Relaxed structures: RbN3

In RbN3, every Rb atom was replaced by K or Cs. Each began in the structure of RbN3, and the atoms and the lattice relaxed within its symmetry.

RbN3 (P4/mmm), relaxed in PBEsol (VASP):
{"group": "P4/mmm", "cell": {"a": 3.723, "c": 5.537}, "sites": [["N", "1a", 0, 0, 0], ["N", "2g", 0, 0, 0.2141], ["Rb", "1d", 0.5, 0.5, 0.5]]}

CsN3 (P4/mmm), relaxed in PBEsol (VASP):
{"group": "P4/mmm", "cell": {"a": 3.947, "c": 5.657}, "sites": [["Cs", "1d", 0.5, 0.5, 0.5], ["N", "1a", 0, 0, 0], ["N", "2g", 0, 0, 0.2097]]}

CsN3 (P4/mmm), relaxed in LDA (CP2K):
{"group": "P4/mmm", "cell": {"a": 3.843, "c": 5.585}, "sites": [["Cs", "1d", 0.5, 0.5, 0.5], ["N", "1a", 0, 0, 0], ["N", "2g", 0, 0, 0.2131]]}

KN3 (P4/mmm), held on the lattice of RbN3, relaxed in PBEsol (VASP):
{"group": "P4/mmm", "cell": {"a": 3.723, "c": 5.537}, "sites": [["K", "1d", 0.5, 0.5, 0.5], ["N", "1a", 0, 0, 0], ["N", "2g", 0, 0, 0.2144]]}
